Crystal record: K2CN2 (I4/mmm)

The starting structure is a guess, made by putting other elements into another crystal's structure, and relaxing or resizing it with learned potentials.

VASP relaxed the cell in r2SCAN, with PBE PAW potentials (C, N, K_sv), a 520 eV cutoff, Gaussian smearing of 0.02 eV. A copy was also relaxed with the hybrid HSE06 (VASP), PBEsol (Quantum ESPRESSO) and the machine-learned potential SevenNet-0.

Computing times, on virtual CPUs of a shared Intel Xeon server
Method | k-points | One run
r2SCAN (VASP) | 7×7×7 | not given
r2SCAN (GPAW) | 7×7×7 | 3.9 min on 6 CPUs
PBEsol (Quantum ESPRESSO) | 7×7×7 | not given
rSCAN (VASP) | 7×7×7 | not given
v2-sregTM (VASP) | 7×7×7 | not given
HSE06 (VASP) | 4×4×4 | not given
DD-r2SCANH (VASP) | 4×4×4 | not given
SevenNet-0 | n/a | under 1 s on 1 CPU
One run is the wall time to compute the 5-atom cell from scratch, at fixed geometry with those k-points, plus any analysis of its bands, orbitals and charges, which differs between methods. One run of DD-r2SCANH (VASP) leaves out the run for its permittivity. Semilocal runs correct the energies, forces and stresses of HSE06 (VASP) for a coarse k-mesh, and a single run's time leaves them out.

A machine-learned potential finds that this structure, once disturbed, distorts and gains at least 21 meV per atom. The formation energy's elemental references include diamond-cubic C.

The crystal is tetragonal (I4/mmm). Its primitive cell in POSCAR format:
K2CN2
1.0
-2.5866 2.5866 4.5445
2.5866 -2.5866 4.5445
2.5866 2.5866 -4.5445
C N K
1 2 2
Direct
0 0 0
0.1364 0.1364 0
0.8636 0.8636 0
0.75 0.25 0.5
0.25 0.75 0.5

K has 4 N at 2.79 Å.

Method | Band gap (eV) | Formation energy (eV/atom) | Volume per atom (Å³) | Harmonic-mean electron mass (m_e)
r2SCAN | 2.50 | −0.578 | 24.32 | 0.690
HSE06 | 3.22 | −0.469 | 24.65 | n/a
PBEsol | 2.31 | −0.486 | 23.70 | n/a
SevenNet-0 | n/a | −0.512 | 24.39 | n/a

In r2SCAN the gap is direct; the valence edge is mainly N p; the conduction edge is mainly N s and K s. The hybrid DD-r2SCANH in the program VASP disagrees on the band gap, giving 5.44 eV.

A sample of this composition has been made, with a cell that fits C2/m (Becker and Jansen, 2000).

At 0 K, SevenNet-0 finds it unstable against strain.